Computed properties of Mg2KGaS4 (I-42m)

Mg2KGaS4 was built from Mg2AgGaS4 (I-42m) by replacing Ag by K.

Method
The geometry is from r2SCAN (our DFT code, 500 eV cutoff) under symmetry constraints. Values from the hybrid HSE06 (VASP), PBEsol (our DFT code) and r2SCAN+rVV10+SOC (our DFT code) follow a separate relaxation.

Computing times, on virtual CPUs of a shared Intel Xeon server
Method | k-points | One run
r2SCAN (our DFT code) | 6×6×6 | 3.2 min on 1 CPU
PBEsol (our DFT code) | 6×6×6 | 63 s on 1 CPU
r2SCAN+rVV10+SOC (our DFT code) | 6×6×6 | 4 min on 2 CPUs
PBE0 (VASP) | 3×3×3 | not given
HSE06 (VASP) | 3×3×3 | not given
One run is the wall time to compute the 8-atom cell from scratch, at fixed geometry with those k-points, plus any analysis of its bands, orbitals and charges, which differs between methods. Semilocal runs correct the energies, forces and stresses of PBE0 (VASP) and HSE06 (VASP) for a coarse k-mesh, and a single run's time leaves them out.

The cell's proportions changed by 42% as it relaxed. The formation energy's elemental references include the S8 molecule. The HSE06 k-mesh is coarse, which can put its gap about 0.05 eV off.

Properties
Property | r2SCAN | HSE06 | PBEsol | r2SCAN+rVV10+SOC
Band gap (eV) | 3.35 | 3.83 | 2.60 | 3.27
Formation energy (eV/atom) | −1.379 | −1.266 | −1.179 | −1.422
Volume per atom (Å³) | 23.21 | 23.46 | 22.74 | 22.73
Mean static permittivity | 7.6 | n/a | 8.4 | n/a
Bulk modulus (GPa) | n/a | n/a | 41 | n/a
Harmonic-mean electron mass (m_e) | 0.284 | 0.274 | 0.254 | n/a
Long-wavelength refractive index | 2.04 | n/a | 2.16 | n/a
Shear modulus (GPa) | n/a | n/a | 17 | n/a
Debye temperature from elasticity (K) | n/a | n/a | 297 | n/a

In r2SCAN the valence edge is mainly S p; the conduction edge is mainly Mg s and S s.

Stability
At 0 K, r2SCAN finds no imaginary vibration at the zone centre.

Structure
data_Mg2KGaS4
_symmetry_space_group_name_H-M 'I-42m'
_symmetry_Int_Tables_number 121
_cell_length_a 6.477
_cell_length_b 6.477
_cell_length_c 8.854
_cell_angle_alpha 90
_cell_angle_beta 90
_cell_angle_gamma 90
loop_
_atom_site_label
_atom_site_fract_x
_atom_site_fract_y
_atom_site_fract_z
Mg1 0 0.5 0.25
S1 0.2972 0.2972 0.1472
Ga1 0 0 0.5
K1 0 0 0

K has 4 S at 3.02 Å; Mg has 4 S at 2.50 Å; Ga has 4 S at 2.27 Å.